Relaxed structures: Ca2Nb2O7

In Ca2Nb2O7, one Nb atom in 8 was replaced by Cr or Fe. All runs used one cell of 44 atoms, in which the atoms and the lattice relaxed.

Ca2Nb2O7 (Fd-3m), relaxed in r2SCAN+rVV10:
{"group": "Fd-3m", "origin": 2, "cell": {"a": 10.407}, "sites": [["Ca", "16d", 0, 0, 0.5], ["Nb", "16c", 0, 0, 0], ["O", "8b", 0.125, 0.125, 0.625], ["O", "48f", 0.0681, 0.375, 0.375]]}

Ca2Nb2O7 (Fd-3m), relaxed in PBE0:
{"group": "Fd-3m", "origin": 2, "cell": {"a": 10.412}, "sites": [["Ca", "16c", 0, 0, 0], ["Nb", "16d", 0, 0, 0.5], ["O", "8a", 0.125, 0.125, 0.125], ["O", "48f", 0.0665, 0.375, 0.875]]}

Cr substituting for Nb in Ca2Nb2O7 (Fd-3m), 1 in 8, spin-polarized, relaxed in r2SCAN:
{"group": "P2/m", "cell": {"a": 7.294, "b": 7.368, "c": 10.377, "beta": 90.5}, "sites": [["Ca", "1a", 0, 0, 0], ["Ca", "1d", 0.5, 0, 0], ["Ca", "1f", 0, 0.5, 0.5], ["Ca", "1h", 0.5, 0.5, 0.5], ["Ca", "4o", 0.2489, 0.251, 0.7495], ["Cr", "1g", 0.5, 0, 0.5], ["Nb", "1b", 0, 0.5, 0], ["Nb", "1c", 0, 0, 0.5], ["Nb", "1e", 0.5, 0.5, 0], ["Nb", "4o", 0.2557, 0.2476, 0.2537], ["O", "2m", 0.2492, 0, 0.8729], ["O", "2m", 0.2495, 0, 0.1798], ["O", "2m", 0.2625, 0, 0.5593], ["O", "2n", 0.2505, 0.5, 0.9298], ["O", "2n", 0.2513, 0.5, 0.6256], ["O", "2n", 0.2547, 0.5, 0.3207], ["O", "4o", 0.0513, 0.1928, 0.3741], ["O", "4o", 0.0581, 0.307, 0.1255], ["O", "4o", 0.4419, 0.1846, 0.3789], ["O", "4o", 0.4455, 0.3066, 0.1263]]}

Cr substituting for Nb in Ca2Nb2O7 (Fd-3m), 1 in 8, spin-polarized, relaxed in PBEsol:
{"group": "P2/m", "cell": {"a": 7.269, "b": 7.341, "c": 10.343, "beta": 90.6}, "sites": [["Ca", "1a", 0, 0, 0], ["Ca", "1d", 0.5, 0, 0], ["Ca", "1f", 0, 0.5, 0.5], ["Ca", "1h", 0.5, 0.5, 0.5], ["Ca", "4o", 0.2481, 0.2508, 0.7505], ["Cr", "1g", 0.5, 0, 0.5], ["Nb", "1b", 0, 0.5, 0], ["Nb", "1c", 0, 0, 0.5], ["Nb", "1e", 0.5, 0.5, 0], ["Nb", "4o", 0.2554, 0.2479, 0.2535], ["O", "2m", 0.2492, 0, 0.873], ["O", "2m", 0.2504, 0, 0.1803], ["O", "2m", 0.2625, 0, 0.5583], ["O", "2n", 0.25, 0.5, 0.9297], ["O", "2n", 0.2519, 0.5, 0.6258], ["O", "2n", 0.2566, 0.5, 0.3214], ["O", "4o", 0.0516, 0.1932, 0.374], ["O", "4o", 0.0584, 0.3069, 0.1256], ["O", "4o", 0.4418, 0.1822, 0.3801], ["O", "4o", 0.446, 0.3068, 0.1267]]}

Cr substituting for Nb in Ca2Nb2O7 (Fd-3m), 1 in 8, spin-polarized, relaxed in r2SCAN+rVV10:
{"group": "P2/m", "cell": {"a": 7.274, "b": 7.346, "c": 10.348, "beta": 90.49}, "sites": [["Ca", "1a", 0, 0, 0], ["Ca", "1d", 0.5, 0, 0], ["Ca", "1f", 0, 0.5, 0.5], ["Ca", "1h", 0.5, 0.5, 0.5], ["Ca", "4o", 0.2491, 0.2507, 0.7492], ["Cr", "1g", 0.5, 0, 0.5], ["Nb", "1b", 0, 0.5, 0], ["Nb", "1c", 0, 0, 0.5], ["Nb", "1e", 0.5, 0.5, 0], ["Nb", "4o", 0.2556, 0.2476, 0.2536], ["O", "2m", 0.2492, 0, 0.8728], ["O", "2m", 0.2495, 0, 0.1792], ["O", "2m", 0.2625, 0, 0.5597], ["O", "2n", 0.2504, 0.5, 0.9292], ["O", "2n", 0.2514, 0.5, 0.6256], ["O", "2n", 0.2547, 0.5, 0.3212], ["O", "4o", 0.0507, 0.1934, 0.374], ["O", "4o", 0.0576, 0.3064, 0.1255], ["O", "4o", 0.4425, 0.1849, 0.3791], ["O", "4o", 0.4461, 0.306, 0.1263]]}

Cr substituting for Nb in Ca2Nb2O7 (Fd-3m), 1 in 8, spin-polarized, relaxed in HSE06 (doubtful: the run may have ended in a false, metastable or unconverged electronic or spin state):
{"group": "P2/m", "cell": {"a": 7.277, "b": 7.356, "c": 10.364, "beta": 90.55}, "sites": [["Ca", "1a", 0, 0, 0], ["Ca", "1d", 0.5, 0, 0], ["Ca", "1f", 0, 0.5, 0.5], ["Ca", "1h", 0.5, 0.5, 0.5], ["Ca", "4o", 0.2501, 0.2471, 0.7463], ["Cr", "1g", 0.5, 0, 0.5], ["Nb", "1b", 0, 0.5, 0], ["Nb", "1c", 0, 0, 0.5], ["Nb", "1e", 0.5, 0.5, 0], ["Nb", "4o", 0.2559, 0.2475, 0.2544], ["O", "2m", 0.2491, 0, 0.1809], ["O", "2m", 0.2509, 0, 0.8762], ["O", "2m", 0.2575, 0, 0.5615], ["O", "2n", 0.2503, 0.5, 0.6229], ["O", "2n", 0.2507, 0.5, 0.9303], ["O", "2n", 0.254, 0.5, 0.32], ["O", "4o", 0.0514, 0.1935, 0.3736], ["O", "4o", 0.0584, 0.3074, 0.1252], ["O", "4o", 0.4424, 0.1872, 0.3775], ["O", "4o", 0.445, 0.307, 0.1261]]}

Cr substituting for Nb in Ca2Nb2O7 (Fd-3m), 1 in 8, spin-polarized, relaxed in PBE0 (doubtful: the run may have ended in a false, metastable or unconverged electronic or spin state):
{"group": "P2/m", "cell": {"a": 7.275, "b": 7.355, "c": 10.363, "beta": 90.55}, "sites": [["Ca", "1a", 0, 0, 0], ["Ca", "1d", 0.5, 0, 0], ["Ca", "1f", 0, 0.5, 0.5], ["Ca", "1h", 0.5, 0.5, 0.5], ["Ca", "4o", 0.2501, 0.2472, 0.7463], ["Cr", "1g", 0.5, 0, 0.5], ["Nb", "1b", 0, 0.5, 0], ["Nb", "1c", 0, 0, 0.5], ["Nb", "1e", 0.5, 0.5, 0], ["Nb", "4o", 0.2559, 0.2475, 0.2544], ["O", "2m", 0.2491, 0, 0.1809], ["O", "2m", 0.2509, 0, 0.8762], ["O", "2m", 0.2575, 0, 0.5615], ["O", "2n", 0.2502, 0.5, 0.6228], ["O", "2n", 0.2507, 0.5, 0.9302], ["O", "2n", 0.254, 0.5, 0.32], ["O", "4o", 0.0514, 0.1935, 0.3736], ["O", "4o", 0.0583, 0.3073, 0.1252], ["O", "4o", 0.4425, 0.1872, 0.3776], ["O", "4o", 0.4451, 0.307, 0.1261]]}

Fe substituting for Nb in Ca2Nb2O7 (Fd-3m), 1 in 8, spin-polarized, relaxed in r2SCAN:
{"group": "P2/m", "cell": {"a": 7.293, "b": 7.354, "c": 10.352, "beta": 90.73}, "sites": [["Ca", "1a", 0, 0, 0], ["Ca", "1d", 0.5, 0, 0], ["Ca", "1f", 0, 0.5, 0.5], ["Ca", "1h", 0.5, 0.5, 0.5], ["Ca", "4o", 0.2497, 0.2477, 0.7475], ["Fe", "1g", 0.5, 0, 0.5], ["Nb", "1b", 0, 0.5, 0], ["Nb", "1c", 0, 0, 0.5], ["Nb", "1e", 0.5, 0.5, 0], ["Nb", "4o", 0.2549, 0.2478, 0.2538], ["O", "2m", 0.2485, 0, 0.8739], ["O", "2m", 0.2515, 0, 0.1816], ["O", "2m", 0.2604, 0, 0.561], ["O", "2n", 0.2496, 0.5, 0.9309], ["O", "2n", 0.2524, 0.5, 0.6256], ["O", "2n", 0.2596, 0.5, 0.322], ["O", "4o", 0.0518, 0.1934, 0.3736], ["O", "4o", 0.0602, 0.3071, 0.1259], ["O", "4o", 0.4427, 0.1794, 0.3819], ["O", "4o", 0.446, 0.3071, 0.1276]]}

Fe substituting for Nb in Ca2Nb2O7 (Fd-3m), 1 in 8, spin-polarized, relaxed in PBEsol:
{"group": "P2/m", "cell": {"a": 7.266, "b": 7.332, "c": 10.32, "beta": 90.77}, "sites": [["Ca", "1a", 0, 0, 0], ["Ca", "1d", 0.5, 0, 0], ["Ca", "1f", 0, 0.5, 0.5], ["Ca", "1h", 0.5, 0.5, 0.5], ["Ca", "4o", 0.2483, 0.2481, 0.7478], ["Fe", "1g", 0.5, 0, 0.5], ["Nb", "1b", 0, 0.5, 0], ["Nb", "1c", 0, 0, 0.5], ["Nb", "1e", 0.5, 0.5, 0], ["Nb", "4o", 0.2556, 0.2477, 0.254], ["O", "2m", 0.2484, 0, 0.8737], ["O", "2m", 0.2516, 0, 0.1807], ["O", "2m", 0.2602, 0, 0.5606], ["O", "2n", 0.2496, 0.5, 0.9301], ["O", "2n", 0.2525, 0.5, 0.6257], ["O", "2n", 0.2599, 0.5, 0.3222], ["O", "4o", 0.0511, 0.194, 0.3733], ["O", "4o", 0.0596, 0.3066, 0.1258], ["O", "4o", 0.4423, 0.1794, 0.3817], ["O", "4o", 0.4465, 0.3069, 0.1274]]}

Fe substituting for Nb in Ca2Nb2O7 (Fd-3m), 1 in 8, spin-polarized, relaxed in r2SCAN+rVV10:
{"group": "P2/m", "cell": {"a": 7.274, "b": 7.334, "c": 10.326, "beta": 90.71}, "sites": [["Ca", "1a", 0, 0, 0], ["Ca", "1d", 0.5, 0, 0], ["Ca", "1f", 0, 0.5, 0.5], ["Ca", "1h", 0.5, 0.5, 0.5], ["Ca", "4o", 0.25, 0.2476, 0.7474], ["Fe", "1g", 0.5, 0, 0.5], ["Nb", "1b", 0, 0.5, 0], ["Nb", "1c", 0, 0, 0.5], ["Nb", "1e", 0.5, 0.5, 0], ["Nb", "4o", 0.2549, 0.2478, 0.2538], ["O", "2m", 0.2486, 0, 0.8738], ["O", "2m", 0.2515, 0, 0.181], ["O", "2m", 0.2605, 0, 0.5612], ["O", "2n", 0.2496, 0.5, 0.9302], ["O", "2n", 0.2524, 0.5, 0.6256], ["O", "2n", 0.2596, 0.5, 0.3226], ["O", "4o", 0.0512, 0.194, 0.3736], ["O", "4o", 0.0596, 0.3065, 0.1259], ["O", "4o", 0.4433, 0.1798, 0.3818], ["O", "4o", 0.4465, 0.3066, 0.1276]]}

Fe substituting for Nb in Ca2Nb2O7 (Fd-3m), 1 in 8, spin-polarized, relaxed in HSE06:
{"group": "P2/m", "cell": {"a": 7.281, "b": 7.339, "c": 10.333, "beta": 90.71}, "sites": [["Ca", "1a", 0, 0, 0], ["Ca", "1d", 0.5, 0, 0], ["Ca", "1f", 0, 0.5, 0.5], ["Ca", "1h", 0.5, 0.5, 0.5], ["Ca", "4o", 0.2503, 0.2477, 0.7471], ["Fe", "1g", 0.5, 0, 0.5], ["Nb", "1b", 0, 0.5, 0], ["Nb", "1c", 0, 0, 0.5], ["Nb", "1e", 0.5, 0.5, 0], ["Nb", "4o", 0.2544, 0.2479, 0.2534], ["O", "2m", 0.2485, 0, 0.8741], ["O", "2m", 0.2515, 0, 0.1829], ["O", "2m", 0.2603, 0, 0.5608], ["O", "2n", 0.2496, 0.5, 0.9324], ["O", "2n", 0.252, 0.5, 0.6257], ["O", "2n", 0.2595, 0.5, 0.3209], ["O", "4o", 0.0533, 0.1919, 0.3737], ["O", "4o", 0.0613, 0.3082, 0.126], ["O", "4o", 0.4422, 0.1789, 0.382], ["O", "4o", 0.445, 0.3081, 0.1277]]}

Fe substituting for Nb in Ca2Nb2O7 (Fd-3m), 1 in 8, spin-polarized, relaxed in PBE0:
{"group": "P2/m", "cell": {"a": 7.279, "b": 7.338, "c": 10.331, "beta": 90.72}, "sites": [["Ca", "1a", 0, 0, 0], ["Ca", "1d", 0.5, 0, 0], ["Ca", "1f", 0, 0.5, 0.5], ["Ca", "1h", 0.5, 0.5, 0.5], ["Ca", "4o", 0.2502, 0.2476, 0.7472], ["Fe", "1g", 0.5, 0, 0.5], ["Nb", "1b", 0, 0.5, 0], ["Nb", "1c", 0, 0, 0.5], ["Nb", "1e", 0.5, 0.5, 0], ["Nb", "4o", 0.2544, 0.2479, 0.2534], ["O", "2m", 0.2485, 0, 0.8741], ["O", "2m", 0.2515, 0, 0.1829], ["O", "2m", 0.2605, 0, 0.5607], ["O", "2n", 0.2496, 0.5, 0.9323], ["O", "2n", 0.252, 0.5, 0.6257], ["O", "2n", 0.2596, 0.5, 0.321], ["O", "4o", 0.0531, 0.192, 0.3737], ["O", "4o", 0.0612, 0.3082, 0.126], ["O", "4o", 0.4422, 0.1787, 0.3821], ["O", "4o", 0.445, 0.3081, 0.1278]]}
